Relaxed structures: YPtSb

Films of YPtSb with (110) faces were cut to different thicknesses. Each has the bulk's composition, and bare surfaces. The in-plane lattice was held at the bulk's, and all atoms relaxed.

The (110) surface of YPtSb (F-43m), 6.9 Å film, relaxed in r2SCAN (VASP):
9
Lattice="6.5851 0 0 0 4.6564 0 0 0 17.6125" pbc="T T F"
Sb 3.295 2.328 6.335
Y 0.009 2.328 6.475
Pt 4.967 0 6.704
Sb 0.058 0 8.806
Y 3.267 0 8.806
Pt 1.534 2.328 8.806
Pt 4.967 0 10.908
Y 0.009 2.328 11.137
Sb 3.295 2.328 11.278

The (110) surface of YPtSb (F-43m), 9.2 Å film, relaxed in r2SCAN (VASP):
12
Lattice="6.5851 0 0 0 4.6564 0 0 0 19.9187" pbc="T T F"
Sb 3.291 2.328 6.341
Y 0.025 2.328 6.485
Pt 4.963 0 6.675
Sb 0.028 0 8.792
Y 3.277 0 8.765
Pt 1.586 2.328 8.806
Pt 4.878 0 11.113
Sb 3.321 2.328 11.127
Y 6.57 2.328 11.154
Pt 1.671 2.328 13.243
Y 3.317 0 13.434
Sb 6.584 0 13.578

The (110) surface of YPtSb (F-43m), 11.5 Å film, relaxed in r2SCAN (VASP):
15
Lattice="6.5851 0 0 0 4.6564 0 0 0 22.2249" pbc="T T F"
Sb 3.285 2.328 6.323
Y 0.017 2.328 6.468
Pt 4.964 0 6.67
Sb 0.042 0 8.777
Y 3.293 0 8.765
Pt 1.585 2.328 8.789
Pt 4.946 0 11.112
Sb 3.279 2.328 11.112
Y 6.561 2.328 11.112
Sb 0.042 0 13.448
Pt 1.585 2.328 13.436
Y 3.293 0 13.46
Pt 4.964 0 15.554
Y 0.017 2.328 15.757
Sb 3.285 2.328 15.902

The (110) surface of YPtSb (F-43m), 13.8 Å film, relaxed in r2SCAN (VASP):
18
Lattice="6.5851 0 0 0 4.6564 0 0 0 24.5311" pbc="T T F"
Sb 3.285 2.328 6.313
Y 0.018 2.328 6.46
Pt 4.965 0 6.658
Y 3.29 0 8.749
Sb 0.039 0 8.765
Pt 1.587 2.328 8.786
Pt 4.939 0 11.096
Sb 3.288 2.328 11.097
Y 6.576 2.328 11.109
Y 3.283 0 13.422
Sb 6.58 0 13.434
Pt 1.646 2.328 13.435
Pt 4.88 0 15.745
Sb 3.331 2.328 15.766
Y 6.582 2.328 15.782
Pt 1.672 2.328 17.873
Y 3.311 0 18.071
Sb 6.577 0 18.218

The (110) surface of YPtSb (F-43m), 13.8 Å film, relaxed in PBEsol (VASP):
18
Lattice="6.5287 0 0 0 4.6165 0 0 0 24.5311" pbc="T T F"
Sb 3.255 2.308 6.372
Y 0.014 2.308 6.5
Pt 4.905 0 6.691
Sb 0.036 0 8.795
Y 3.266 0 8.786
Pt 1.582 2.308 8.802
Pt 4.901 0 11.111
Sb 3.263 2.308 11.107
Y 6.525 2.308 11.114
Y 3.261 0 13.417
Sb 6.527 0 13.424
Pt 1.636 2.308 13.42
Pt 4.846 0 15.729
Y 0.001 2.308 15.745
Sb 3.3 2.308 15.737
Pt 1.641 2.308 17.84
Y 3.279 0 18.032
Sb 6.52 0 18.159
